Relaxed structures from a DFT study of P on O's site in GeO2 (P3121)

They can include metastable forms and reference structures, such as a clean host or a free molecule. Learned potentials proposed many of the starting structures, and made any amorphous part.

A periodic cell (Ge54O107P, charge +5), relaxed in r2SCAN:
162
Lattice="7.4813 -4.3193 -11.3487 0 8.6387 -11.3487 7.4813 4.3193 11.3487" pbc="T T T"
O 6.019 4.867 -19.638
O 7.796 5.936 -18.398
Ge 6.126 5.28 -17.885
O 7.966 2.697 -17.619
Ge 6.387 2.208 -17.054
O 5.721 3.967 -16.692
O 8.553 5.557 -15.793
O 6.287 1.404 -15.509
Ge 9.684 4.313 -15.183
Ge 7.206 -0.061 -15.113
Ge 4.572 4.396 -15.086
O 6.182 7.319 -14.729
O 11.157 7.269 -14.658
O 8.594 3.007 -14.628
O 5.746 4.735 -13.848
O 10.615 4.681 -13.746
O 8.317 0.345 -13.628
Ge 6.327 6.329 -13.275
Ge 8.891 2.074 -13.19
Ge 11.331 6.219 -13.24
O 5.523 1.774 -12.861
O 7.977 5.968 -12.784
O 3.055 6.092 -12.827
Ge 8.869 -0.946 -12.313
O 5.499 7.054 -11.903
O 10.508 6.871 -11.818
O 7.963 2.503 -11.72
Ge 6.138 2.598 -11.455
Ge 8.814 6.652 -11.382
Ge 3.824 6.815 -11.418
O 5.584 4.187 -11.014
O 10.728 3.88 -10.942
O 8.216 8.221 -10.892
O 13.26 8.227 -10.863
O 3.139 8.387 -10.912
O 8.39 -0.199 -10.818
O 11.18 1.273 -9.967
O 6.245 1.591 -9.995
O 8.616 5.519 -10.016
O 3.622 5.823 -9.959
O 13.664 5.619 -9.939
Ge 7.945 1.175 -9.83
Ge 9.722 4.248 -9.56
O 8.523 -3.059 -9.537
Ge 4.647 4.462 -9.503
Ge 7.208 8.622 -9.495
Ge 12.185 8.578 -9.539
Ge 2.29 8.514 -9.399
O 3.693 3.045 -9.078
O 8.817 2.719 -9.049
O 1.174 7.244 -8.973
O 6.163 7.295 -9.015
O 11.226 7.293 -8.876
P 7.424 -2.361 -8.775
O 8.244 0.441 -8.218
O 10.642 4.584 -8.099
O 5.728 4.704 -8.135
O 8.245 8.97 -8.108
O 3.237 8.974 -8.007
Ge 3.878 2.018 -7.642
Ge 1.383 6.171 -7.581
Ge 6.367 6.259 -7.599
Ge 11.277 6.129 -7.547
Ge 8.953 1.828 -7.367
O 5.543 1.762 -7.121
O 12.967 5.899 -7.051
O 3.042 5.982 -7.07
O 8.036 5.991 -7.11
O 10.626 1.617 -6.986
O 10.482 -1.645 -6.339
O 3.05 2.745 -6.251
O 8.048 2.695 -6.17
O 10.512 6.882 -6.166
O 5.543 6.976 -6.208
O 13.111 2.619 -6.138
O 5.408 -1.876 -6.043
Ge 3.65 -1.861 -5.651
Ge 8.918 -1.878 -5.665
Ge 1.407 2.441 -5.727
Ge 6.34 2.46 -5.72
Ge 3.889 6.718 -5.697
Ge 8.819 6.676 -5.683
Ge 11.46 2.368 -5.6
O 8.161 -0.358 -5.295
O 5.787 4.059 -5.256
O 3.19 -0.266 -5.157
O 10.752 3.931 -5.215
O 3.183 8.274 -5.238
O 8.236 8.259 -5.209
O 0.757 4.01 -5.149
O 6.18 1.387 -4.32
O 1.174 1.465 -4.267
O 8.658 5.608 -4.286
O 3.694 5.707 -4.263
O 10.973 9.938 -4.31
O 6.191 9.961 -4.26
O 11.233 1.325 -4.2
Ge 12.241 -0.054 -3.769
Ge 7.195 0.05 -3.828
Ge 9.696 4.267 -3.831
Ge 4.768 4.371 -3.85
Ge 7.233 8.62 -3.8
Ge 2.158 0.1 -3.75
O 3.766 2.97 -3.474
O 11.21 7.233 -3.443
O 8.694 2.913 -3.344
O 6.202 7.28 -3.321
O 8.623 11.694 -3.314
O 13.539 3.095 -3.182
O 8.26 0.315 -2.454
O 13.28 0.327 -2.381
O 3.182 0.452 -2.361
O 10.731 4.628 -2.437
O 5.729 4.665 -2.398
O 8.273 9.004 -2.422
Ge 3.948 1.997 -2.012
Ge 11.293 6.212 -1.979
Ge 8.882 1.882 -1.923
Ge 6.433 6.211 -1.938
Ge 8.839 10.594 -1.943
Ge 13.75 1.923 -1.85
O 10.544 1.637 -1.383
O 5.545 1.66 -1.397
O 0.512 1.939 -1.426
O 8.102 5.995 -1.44
O 5.52 10.282 -1.413
O 3.017 5.964 -1.343
O 3.059 2.952 -0.787
O 10.548 6.965 -0.576
O 8.067 2.579 -0.525
O 5.62 6.919 -0.525
O 8.034 11.248 -0.514
O 13.002 2.534 -0.382
Ge 6.398 2.38 -0.022
Ge 11.29 2.376 0.03
Ge 3.985 6.65 -0.001
Ge 8.881 6.715 -0.026
Ge 6.377 10.949 -0.023
O 5.777 3.958 0.452
O 10.719 3.959 0.504
O 8.253 8.281 0.482
O 6.186 1.335 1.386
O 8.681 5.687 1.39
O 11.183 1.32 1.464
Ge 4.782 4.276 1.87
Ge 9.7 4.352 1.901
Ge 7.211 8.581 1.873
O 3.743 2.914 2.302
O 8.662 3.004 2.35
O 6.146 7.27 2.366
O 5.736 4.651 3.306
O 10.732 4.746 3.28
O 8.164 8.949 3.333
Ge 3.967 1.9 3.719
Ge 8.824 1.912 3.721
Ge 6.387 6.22 3.77
O 10.511 1.708 4.243
O 8.069 6.031 4.245
O 5.588 1.648 4.292
O 8.075 2.598 5.17
Ge 6.41 2.368 5.689
O 5.728 3.925 6.149

A periodic cell (Ge24O47P, charge +5), relaxed in r2SCAN:
72
Lattice="-4.9875 -8.6387 0 -9.9751 0 0 0 0 -11.3487" pbc="T T T"
Ge -8.671 -6.275 -11.275
Ge -11.09 -1.953 -11.329
Ge -6.013 -1.599 -11.193
O -4.544 -4.685 -11.041
O -1.673 -0.345 -10.87
O -9.056 -4.633 -10.786
O -6.794 -0.143 -10.769
O -6.317 -3.078 -9.965
O -11.27 -3.002 -9.915
O -13.836 -7.082 -9.842
O -8.435 -7.14 -9.778
Ge -12.859 -8.446 -9.356
Ge -10.218 -4.323 -9.444
Ge -2.622 -0.015 -9.429
O -3.785 -1.315 -9.059
O -11.164 -5.733 -9.018
O -8.829 -1.25 -9.034
P -6.131 -3.861 -8.278
O -9.168 -3.915 -8.066
O -6.632 -8.633 -7.956
O -11.784 -8.273 -7.985
O -4.649 -3.655 -7.947
Ge -8.707 -2.29 -7.641
Ge -3.575 -2.23 -7.571
Ge -11.071 -6.718 -7.547
O -6.85 -2.562 -7.308
O -9.412 -6.997 -7.051
O -2.006 -2.767 -6.994
O -4.449 -7.256 -6.762
Ge -6.138 -7.65 -6.611
O -11.9 -5.999 -6.167
O -9.433 -1.673 -6.174
O -4.397 -1.471 -6.203
O -6.962 -6.188 -6.12
Ge -6.023 -1.829 -5.679
Ge -8.68 -6.244 -5.648
Ge -11.074 -2.076 -5.641
Ge -13.485 -6.357 -5.527
O -1.661 -0.332 -5.254
O -9.243 -4.653 -5.177
O -4.128 -4.743 -5.151
O -6.816 -0.363 -5.199
O -6.308 -3.08 -4.493
O -8.838 -7.32 -4.24
O -13.717 -7.343 -4.062
O -11.189 -2.943 -4.135
Ge -5.227 -4.323 -3.86
Ge -7.796 -8.636 -3.796
Ge -10.203 -4.367 -3.718
Ge -7.683 -0.071 -3.67
O -3.729 -1.43 -3.398
O -11.248 -5.708 -3.275
O -6.262 -5.668 -3.34
O -8.551 -1.538 -3.233
O -6.771 -8.311 -2.393
O -11.639 -8.359 -2.28
O -9.154 -4.112 -2.297
O -4.519 -3.843 -2.292
Ge -5.992 -6.798 -2.039
Ge -3.609 -2.369 -1.899
Ge -11.113 -6.729 -1.844
Ge -8.611 -2.529 -1.802
O -1.974 -2.668 -1.356
O -4.444 -7.085 -1.321
O -9.456 -7.049 -1.262
O -6.882 -2.847 -1.009
O -6.955 -5.846 -0.617
O -11.955 -5.939 -0.493
O -9.394 -1.755 -0.455
O -4.426 -1.545 -0.521
Ge -6.2 -4.299 -0.053
Ge -3.642 -6.206 -0.005

A periodic cell (Ge54O107P, charge +5), relaxed in r2SCAN:
162
Lattice="7.4813 -4.3193 -11.3487 0 8.6387 -11.3487 7.4813 4.3193 11.3487" pbc="T T T"
O 7.972 5.761 -18.18
Ge 6.304 5.32 -17.974
O 8.021 2.66 -17.575
Ge 6.39 2.279 -17.096
O 5.848 4.014 -16.619
O 6.217 1.373 -15.603
O 8.694 5.672 -15.489
Ge 7.266 0.037 -15.128
Ge 9.73 4.305 -15.075
Ge 4.793 4.351 -15.078
O 11.106 7.216 -14.663
O 6.134 7.277 -14.685
O 8.654 2.973 -14.61
O 10.737 4.619 -13.664
O 5.814 4.699 -13.706
O 8.002 0.451 -13.562
Ge 8.864 1.97 -13.19
Ge 11.355 6.208 -13.217
Ge 6.372 6.324 -13.212
O 3.067 6.053 -12.779
O 8.03 6.051 -12.726
O 5.568 1.442 -12.354
O 8.022 2.713 -11.78
O 5.52 7.026 -11.84
O 10.553 6.978 -11.84
Ge 8.776 -1.965 -11.364
Ge 6.195 -0.036 -11.398
Ge 8.876 6.773 -11.353
Ge 3.821 6.856 -11.402
Ge 6.426 2.671 -11.139
O 7.814 -0.483 -10.968
O 10.736 3.972 -10.904
O 8.241 8.341 -10.88
O 13.24 8.268 -10.859
O 3.158 8.413 -10.926
O 5.638 4.137 -10.786
O 6.09 1.203 -9.957
O 8.661 5.692 -9.968
O 13.677 5.65 -9.953
O 8.631 -2.884 -9.888
O 11.204 1.392 -9.894
O 3.593 5.847 -9.946
Ge 9.718 4.367 -9.531
Ge 2.2 8.71 -9.464
Ge 7.184 8.661 -9.494
Ge 4.615 4.577 -9.356
Ge 12.267 8.526 -9.425
O 8.621 3.039 -9.044
O 3.669 3.12 -9.003
O 6.187 7.296 -8.994
O 11.137 7.262 -8.979
O 1.164 7.369 -8.996
P 6.344 0.463 -8.23
O 3.335 0.42 -8.131
O 10.652 4.639 -8.056
O 3.228 9.029 -8.071
O 8.183 8.992 -8.074
O 7.829 0.703 -7.959
O 5.71 4.764 -8.006
O 13.314 8.735 -8.02
Ge 3.732 2.045 -7.635
Ge 8.889 2.147 -7.561
Ge 11.302 6.198 -7.567
Ge 1.419 6.298 -7.624
Ge 6.397 6.339 -7.526
O 5.608 1.733 -7.312
O 10.484 1.657 -7.085
O 12.977 5.915 -7.074
O 3.078 6.048 -7.094
O 8.045 6 -7.014
O 10.512 -1.661 -6.212
O 13.059 2.594 -6.18
O 8.041 2.841 -6.176
O 10.566 6.952 -6.156
O 5.44 -1.893 -6.098
O 3.123 2.593 -6.105
O 5.552 7.03 -6.143
Ge 11.39 2.339 -5.701
Ge 3.876 6.769 -5.684
Ge 3.727 -1.987 -5.613
Ge 8.916 -1.994 -5.595
Ge 1.409 2.409 -5.627
Ge 6.424 2.487 -5.642
Ge 8.889 6.733 -5.643
O 8.182 -0.422 -5.255
O 5.588 3.949 -5.266
O 10.757 3.916 -5.229
O 3.176 8.307 -5.19
O 8.259 8.301 -5.182
O 3.229 -0.381 -5.143
O 0.866 4.011 -5.111
O 6.115 1.252 -4.458
O 11.137 1.304 -4.293
O 3.658 5.711 -4.28
O 11.085 9.822 -4.258
O 6.193 9.984 -4.268
O 1.175 1.36 -4.233
O 8.805 5.694 -4.207
Ge 7.179 -0.045 -3.858
Ge 12.11 -0.09 -3.834
Ge 9.762 4.275 -3.824
Ge 4.664 4.364 -3.784
Ge 7.225 8.645 -3.787
Ge 2.21 0.012 -3.741
O 3.617 3.037 -3.299
O 8.69 2.969 -3.333
O 13.665 3.029 -3.319
O 11.517 7.142 -3.311
O 6.205 7.29 -3.327
O 8.659 11.623 -3.307
O 13.04 0.347 -2.36
O 3.213 0.415 -2.351
O 8.133 0.367 -2.435
O 10.831 4.56 -2.401
O 5.769 4.669 -2.448
O 8.255 8.98 -2.385
Ge 13.884 1.817 -2.081
Ge 8.779 1.913 -1.923
Ge 3.811 2.002 -1.877
Ge 11.346 6.14 -1.889
Ge 6.391 6.237 -1.928
Ge 8.857 10.558 -1.904
O 0.482 1.559 -1.381
O 10.452 1.59 -1.371
O 5.486 1.771 -1.408
O 8.065 5.992 -1.411
O 5.562 10.343 -1.424
O 3.007 5.954 -1.317
O 12.914 2.749 -0.632
O 8.021 2.644 -0.516
O 2.91 2.756 -0.537
O 5.566 6.934 -0.529
O 10.575 6.909 -0.531
O 8.057 11.272 -0.503
Ge 11.192 2.269 0.038
Ge 6.336 2.434 -0.007
Ge 3.916 6.713 0.017
Ge 8.863 6.731 -0.033
Ge 6.39 11.009 -0.017
O 10.87 3.932 0.532
O 5.732 4.01 0.474
O 8.301 8.302 0.49
O 6.151 1.366 1.387
O 8.745 5.671 1.384
O 11.416 1.397 1.524
Ge 9.726 4.317 1.872
Ge 4.758 4.355 1.907
Ge 7.258 8.656 1.883
O 8.771 2.93 2.316
O 3.698 3.03 2.375
O 6.245 7.3 2.357
O 5.805 4.68 3.298
O 8.261 9.038 3.291
Ge 3.89 1.948 3.755
Ge 8.816 1.906 3.772
Ge 6.432 6.254 3.762
O 10.476 1.644 4.301
O 5.546 1.683 4.272
O 8.125 6.097 4.27
O 8.021 2.686 5.133
Ge 6.367 2.383 5.667
O 5.727 3.949 6.175

A periodic cell (Ge24O47P, charge +5), relaxed in r2SCAN:
72
Lattice="-4.9875 -8.6387 0 -9.9751 0 0 0 0 -11.3487" pbc="T T T"
Ge -6.071 -1.906 -11.315
Ge -3.857 -6.362 -11.183
O -9.396 -4.809 -10.885
O -6.772 -0.351 -10.845
O -1.738 -0.27 -10.822
O -4.54 -4.866 -10.622
Ge -11.087 -4.826 -10.376
O -11.574 -3.156 -10.189
O -14.006 -7.566 -9.934
O -6.289 -2.888 -9.847
Ge -7.9 -0.224 -9.496
Ge -7.389 -8.532 -9.256
O -7.681 -6.685 -9.237
Ge -5.389 -4.252 -9.206
O -8.772 -1.71 -9.061
O -11.61 -5.768 -9.03
O -3.704 -0.982 -8.823
P -7.305 -5.512 -8.305
O -8.422 -4.464 -8.089
O -12.064 -8.395 -7.991
O -4.186 -3.827 -8.015
O -1.151 -0.016 -7.999
Ge -8.289 -2.624 -7.651
Ge -11.368 -6.831 -7.644
Ge -3.59 -2.238 -7.551
O -9.647 -7.041 -7.23
O -1.92 -2.651 -7.121
O -6.649 -2.637 -7.058
O -4.532 -6.74 -6.766
O -7.215 -6.221 -6.776
Ge -5.954 -7.678 -6.588
O -9.237 -2.045 -6.273
O -11.863 -6.019 -6.154
O -4.308 -1.504 -6.112
Ge -8.956 -6.338 -5.798
Ge -10.916 -2.109 -5.809
Ge -5.977 -1.809 -5.625
Ge -13.467 -6.089 -5.454
O -1.446 -0.303 -5.317
O -9.31 -4.757 -5.15
O -3.981 -4.462 -5.062
O -6.703 -0.273 -5.147
O -8.578 -7.335 -4.443
O -13.787 -7.292 -4.195
O -11.142 -2.858 -4.232
O -6.235 -2.866 -4.238
Ge -5.167 -4.176 -3.778
Ge -7.765 -0.015 -3.766
Ge -2.649 -0.037 -3.83
Ge -10.303 -4.319 -3.742
O -6.111 -5.671 -3.601
O -3.702 -1.352 -3.412
O -8.779 -1.399 -3.324
O -11.496 -5.495 -3.21
O -6.626 -8.227 -2.486
O -11.897 -8.24 -2.258
O -9.18 -4.012 -2.277
O -4.325 -3.891 -2.258
Ge -6.014 -6.613 -2.111
Ge -11.318 -6.652 -1.872
Ge -3.623 -2.32 -1.904
Ge -8.582 -2.264 -1.815
O -9.591 -6.796 -1.573
O -1.914 -2.49 -1.518
O -4.42 -6.866 -1.41
O -6.972 -2.684 -1.292
Ge -8.693 -5.397 -1.029
O -7.006 -5.753 -0.893
O -4.423 -1.615 -0.499
O -9.478 -1.678 -0.434
O -12.062 -5.887 -0.328
Ge -1.211 -1.867 -0.027

A periodic cell (Ge54O107P, charge +5), relaxed in r2SCAN:
162
Lattice="7.4813 -4.3193 -11.3487 0 8.6387 -11.3487 7.4813 4.3193 11.3487" pbc="T T T"
O 6.324 4.318 -19.378
Ge 6.534 5.23 -17.931
O 8.054 2.742 -17.658
Ge 6.469 2.23 -17.143
O 5.907 4.038 -16.652
O 3.743 5.552 -15.782
O 6.357 1.335 -15.661
O 8.729 5.609 -15.502
Ge 7.409 -0.051 -15.226
Ge 4.774 4.302 -15.154
Ge 9.803 4.271 -15.055
O 6.214 7.19 -14.746
O 8.703 2.974 -14.605
O 11.077 7.37 -14.622
O 5.795 4.62 -13.792
O 8.283 0.308 -13.743
O 10.822 4.688 -13.685
Ge 6.394 6.212 -13.261
Ge 8.904 1.879 -13.236
Ge 11.338 6.306 -13.218
O 3.025 5.966 -12.802
O 8.066 6.022 -12.784
O 5.477 1.548 -12.641
O 5.525 6.853 -11.883
O 8.051 2.479 -11.806
O 10.514 6.985 -11.809
Ge 3.855 6.588 -11.366
Ge 8.837 6.726 -11.356
Ge 13.864 6.847 -11.374
Ge 8.806 -1.992 -11.274
Ge 6.395 2.279 -11.291
Ge 11.342 2.428 -11.334
O 5.719 3.85 -10.896
O 10.656 3.981 -10.873
O 3.341 8.198 -10.86
O 8.14 8.279 -10.876
O 13.254 8.456 -10.857
O 7.967 -0.555 -10.683
O 3.633 5.471 -10.004
O 13.66 5.804 -9.955
O 8.661 -3.096 -9.919
O 11.083 1.38 -9.931
O 8.618 5.695 -9.944
O 6.145 1.286 -9.841
Ge 4.708 4.181 -9.483
Ge 9.657 4.356 -9.471
Ge 7.045 8.485 -9.51
Ge 2.301 8.574 -9.492
Ge 12.572 8.749 -9.289
Ge 7.16 -0.017 -9.218
O 1.297 7.193 -9.08
O 3.76 2.721 -9.039
O 6.069 7.116 -9.028
O 8.632 3.042 -8.892
O 11.227 7.727 -8.84
P 5.168 -1.21 -8.307
O 4.067 -0.147 -8.129
O 10.702 4.865 -8.139
O 8.015 8.894 -8.085
O 5.676 4.548 -8.048
O 3.191 9 -8.022
O 8.28 0.376 -7.93
Ge 4.123 1.719 -7.651
Ge 6.315 6.126 -7.574
Ge 1.452 6.215 -7.638
Ge 11.269 6.423 -7.608
Ge 8.89 1.992 -7.499
O 5.767 1.635 -7.064
O 10.581 1.781 -7.075
O 3.079 5.954 -7.064
O 12.919 6.041 -7.083
O 7.991 5.95 -7.041
O 5.266 -1.94 -6.761
O 7.965 -2.483 -6.71
O 3.137 2.201 -6.293
O 13.074 2.74 -6.18
O 5.544 6.898 -6.186
O 10.455 7.083 -6.194
O 10.601 -1.645 -6.134
O 8.122 2.662 -6.042
Ge 1.437 2.311 -5.806
Ge 11.424 2.432 -5.668
Ge 3.878 6.703 -5.67
Ge 8.787 6.771 -5.697
Ge 6.428 2.426 -5.615
Ge 9.04 -1.841 -5.404
O 0.96 3.935 -5.274
O 3.251 -0.414 -5.229
O 5.692 3.951 -5.18
O 3.245 8.271 -5.177
O 8.156 8.326 -5.184
O 10.76 3.994 -5.133
O 8.396 -0.274 -4.947
O 1.192 1.314 -4.36
O 6.132 1.314 -4.269
O 3.645 5.658 -4.269
O 6.092 10.018 -4.26
O 11.184 1.429 -4.237
O 8.764 5.766 -4.219
Ge 9.63 4.31 -3.851
Ge 2.212 0.002 -3.808
Ge 12.161 0.034 -3.766
Ge 4.672 4.325 -3.776
Ge 7.123 8.673 -3.786
Ge 7.157 0.007 -3.724
O 13.781 2.967 -3.468
O 11.348 7.169 -3.427
O 8.72 11.567 -3.38
O 3.604 2.999 -3.325
O 6.068 7.332 -3.35
O 8.473 3.149 -3.207
O 3.224 0.372 -2.417
O 13.159 0.425 -2.359
O 5.682 4.682 -2.374
O 8.139 9.016 -2.375
O 10.76 4.611 -2.316
O 7.95 0.449 -2.193
Ge 13.891 1.977 -2.01
Ge 3.766 1.969 -1.912
Ge 8.663 1.993 -1.895
Ge 6.264 6.286 -1.944
Ge 11.378 6.33 -1.868
Ge 8.825 10.571 -1.914
O 10.362 1.824 -1.495
O 7.976 6.078 -1.542
O 0.521 1.69 -1.364
O 5.475 1.793 -1.429
O 3.095 6.009 -1.399
O 5.548 10.497 -1.415
Ge 11.255 3.27 -1.051
O 12.923 2.902 -0.804
O 10.417 6.982 -0.573
O 2.984 2.62 -0.461
O 5.542 6.959 -0.477
O 8.052 11.369 -0.539
O 7.911 2.761 -0.365
Ge 8.712 6.774 -0.104
Ge 6.104 2.361 0.093
O 10.532 3.882 0.425
O 8.219 8.324 0.527
O 5.706 3.968 0.624
Ge 8.838 3.835 0.925
O 8.415 5.511 1.134
O 6.001 1.204 1.392
Ge 7.142 8.724 1.877
Ge 4.62 4.393 1.979
O 12.224 1.947 2.117
O 8.418 2.93 2.324
O 6.108 7.376 2.334
O 3.612 3.01 2.398
O 5.663 4.761 3.345
O 8.114 9.029 3.331
Ge 8.563 1.849 3.707
Ge 6.349 6.332 3.742
Ge 3.848 1.929 3.776
O 10.276 1.616 4.142
O 8.039 6.044 4.145
O 5.532 1.742 4.245
O 7.959 2.632 5.152
Ge 11.005 2.3 5.559
Ge 6.279 2.434 5.691
O 5.694 4.014 6.182

A periodic cell (Ge24O47P, charge +4, atomic moments summing to 0.7 μB), relaxed in r2SCAN:
72
Lattice="-4.9875 -8.6387 0 -9.9751 0 0 0 0 -11.3487" pbc="T T T"
Ge -3.517 -6.089 -11.252
Ge -6.208 -1.888 -11.335
O -3.971 -4.435 -10.852
O -1.876 -0.464 -10.923
O -8.998 -4.485 -10.817
O -6.692 -0.282 -10.848
Ge -3.455 -0.787 -10.25
O -6.237 -3.051 -10.012
O -11.191 -2.953 -9.965
O -13.735 -7.146 -9.861
O -8.94 -7.803 -9.67
Ge -12.766 -8.56 -9.481
Ge -10.163 -4.289 -9.499
Ge -4.631 -3.579 -9.48
O -11.161 -5.686 -9.109
O -3.808 -2.028 -9.077
O -8.778 -1.321 -9.109
P -8.04 -6.924 -8.691
O -11.737 -8.275 -8.057
O -7.101 -8.046 -8.057
O -9.255 -3.932 -8.028
O -4.402 -4.331 -7.895
Ge -11.125 -6.688 -7.672
Ge -8.608 -2.336 -7.672
O -9.353 -6.852 -7.196
O -6.958 -2.545 -7.114
O -4.456 -7.164 -6.841
O -1.993 -2.954 -6.784
Ge -3.709 -3.27 -6.668
Ge -6.135 -7.603 -6.571
O -9.519 -1.523 -6.365
O -11.87 -5.937 -6.258
O -6.944 -6.085 -6.122
O -4.468 -1.803 -6.095
Ge -6.199 -1.83 -5.706
Ge -13.48 -6.278 -5.63
Ge -8.635 -6.141 -5.64
Ge -11.015 -2.025 -5.623
O -4.055 -4.532 -5.253
O -1.698 -0.289 -5.302
O -6.726 -0.225 -5.229
O -9.272 -4.587 -5.144
O -8.874 -7.294 -4.329
O -6.368 -2.935 -4.317
O -13.656 -7.151 -4.115
O -11.103 -2.809 -4.041
Ge -12.665 -8.577 -3.769
Ge -7.725 -8.5 -3.753
Ge -5.209 -4.137 -3.808
Ge -10.255 -4.319 -3.692
O -6.042 -5.644 -3.506
O -8.718 -1.339 -3.428
O -11.334 -5.616 -3.267
O -3.693 -1.249 -3.26
O -6.593 -8.142 -2.464
O -4.248 -3.816 -2.367
O -11.672 -8.315 -2.332
O -9.088 -4.006 -2.252
Ge -5.914 -6.573 -1.995
Ge -8.511 -2.261 -1.956
Ge -11.139 -6.709 -1.863
Ge -3.478 -2.317 -1.875
O -9.399 -6.781 -1.485
O -6.846 -2.571 -1.468
O -1.845 -2.682 -1.376
O -4.335 -6.814 -1.299
Ge -8.582 -5.346 -0.903
O -6.88 -5.683 -0.799
O -9.325 -1.558 -0.566
O -11.817 -5.954 -0.439
O -4.396 -1.532 -0.391
Ge -10.95 -1.926 -0.019

A periodic cell (Ge24O47P, charge +5), relaxed in HSE06:
72
Lattice="-4.9875 -8.6387 0 -9.9751 0 0 0 0 -11.3487" pbc="T T T"
Ge -6.077 -1.927 -11.325
Ge -3.847 -6.388 -11.176
O -9.424 -4.837 -10.923
O -6.752 -0.404 -10.817
O -1.742 -0.321 -10.777
O -4.518 -4.936 -10.564
Ge -11.082 -4.838 -10.389
O -11.557 -3.189 -10.235
O -13.943 -7.603 -9.97
O -6.258 -2.937 -9.898
Ge -7.851 -0.226 -9.485
Ge -7.38 -8.544 -9.242
O -7.671 -6.705 -9.225
Ge -5.372 -4.256 -9.216
O -11.538 -5.734 -9.016
O -8.708 -1.692 -9.04
O -3.685 -0.954 -8.782
P -7.294 -5.522 -8.304
O -8.396 -4.458 -8.099
O -6.146 -8.637 -8
O -12.029 -8.34 -8.024
O -4.22 -3.772 -8.034
Ge -8.296 -2.63 -7.655
Ge -11.36 -6.798 -7.648
Ge -3.625 -2.214 -7.541
O -9.672 -6.997 -7.195
O -1.984 -2.619 -7.083
O -6.695 -2.609 -7.037
O -7.215 -6.235 -6.781
O -4.578 -6.767 -6.713
Ge -5.978 -7.696 -6.588
O -9.295 -2.111 -6.323
O -11.921 -6.037 -6.188
O -4.369 -1.518 -6.13
Ge -8.942 -6.337 -5.798
Ge -10.936 -2.13 -5.819
Ge -6.003 -1.825 -5.617
Ge -13.483 -6.131 -5.455
O -1.434 -0.315 -5.32
O -9.324 -4.808 -5.112
O -6.718 -0.326 -5.096
O -3.967 -4.526 -5.038
O -8.514 -7.35 -4.502
O -11.099 -2.865 -4.255
O -6.196 -2.906 -4.272
O -13.745 -7.313 -4.197
Ge -5.134 -4.18 -3.788
Ge -2.617 -0.01 -3.825
Ge -10.301 -4.314 -3.742
Ge -7.754 -0.017 -3.738
O -6.07 -5.642 -3.559
O -3.654 -1.302 -3.406
O -8.744 -1.381 -3.272
O -11.481 -5.452 -3.175
O -6.609 -8.169 -2.514
O -11.904 -8.183 -2.265
O -9.185 -4.001 -2.287
O -4.311 -3.825 -2.302
Ge -6.019 -6.579 -2.098
Ge -11.322 -6.625 -1.88
Ge -3.637 -2.276 -1.925
Ge -8.596 -2.265 -1.798
O -9.613 -6.756 -1.601
O -1.961 -2.431 -1.503
O -4.46 -6.829 -1.374
O -7.012 -2.668 -1.269
Ge -8.71 -5.392 -1.049
O -7.049 -5.747 -0.926
O -4.474 -1.61 -0.552
O -9.521 -1.716 -0.454
O -12.064 -5.903 -0.326
Ge -1.229 -1.883 -0.029

A periodic cell (Ge24O47P, charge +4, net moment 1 μB), relaxed in HSE06:
72
Lattice="-4.9875 -8.6387 0 -9.9751 0 0 0 0 -11.3487" pbc="T T T"
Ge -8.505 -6.337 -11.326
O -4.374 -4.897 -10.952
O -9.066 -4.769 -10.858
O -6.805 -0.285 -10.866
O -1.723 -0.441 -10.81
O -13.851 -7.208 -10.17
Ge -5.523 -5.839 -9.965
O -11.204 -3.074 -9.998
O -8.582 -7.279 -9.864
O -6.308 -2.763 -9.784
Ge -10.186 -4.401 -9.563
Ge -12.852 -8.542 -9.531
Ge -2.706 -0.067 -9.444
O -8.876 -1.238 -9.055
O -11.203 -5.699 -9.048
O -3.799 -1.319 -8.938
P -6.116 -3.519 -8.488
O -9.159 -3.931 -8.194
O -6.636 -8.476 -8.06
O -11.924 -8.19 -8.117
O -4.681 -3.641 -7.946
Ge -8.777 -2.325 -7.732
Ge -11.198 -6.688 -7.615
Ge -3.623 -2.241 -7.497
O -6.924 -2.621 -7.312
O -9.61 -7 -6.993
O -2.041 -2.673 -6.984
O -4.6 -7.157 -6.795
Ge -6.247 -7.612 -6.633
O -12.084 -5.921 -6.33
O -9.462 -1.72 -6.27
O -7.119 -6.204 -6.177
O -4.486 -1.55 -6.16
Ge -8.794 -6.252 -5.659
Ge -11.073 -2.013 -5.674
Ge -3.63 -6.279 -5.604
Ge -6.086 -1.883 -5.626
O -6.893 -0.425 -5.27
O -1.681 -0.293 -5.303
O -9.275 -4.652 -5.216
O -4.317 -4.745 -5.168
O -6.334 -3.054 -4.404
O -8.829 -7.329 -4.273
O -13.659 -7.281 -4.187
O -11.19 -2.894 -4.216
Ge -10.169 -4.255 -3.761
Ge -5.262 -4.3 -3.78
Ge -12.664 -8.626 -3.738
Ge -7.742 -8.55 -3.746
O -11.122 -5.639 -3.333
O -3.66 -1.308 -3.321
O -6.302 -5.566 -3.182
O -8.658 -1.308 -3.222
O -11.5 -8.27 -2.485
O -6.615 -8.218 -2.481
O -9.173 -3.908 -2.392
O -4.288 -3.837 -2.421
Ge -10.867 -6.724 -2.001
Ge -5.954 -6.71 -1.932
Ge -3.617 -2.331 -1.887
Ge -8.582 -2.372 -1.846
O -4.281 -6.954 -1.559
O -9.233 -6.974 -1.412
O -2.001 -2.627 -1.354
O -6.966 -2.668 -1.235
O -11.707 -6.041 -0.602
O -9.455 -1.7 -0.506
O -4.474 -1.642 -0.506
Ge -13.372 -6.187 -0.277
O -6.72 -6.238 -0.332
Ge -11.088 -1.983 -0.006
Ge -6.118 -1.79 -0.024
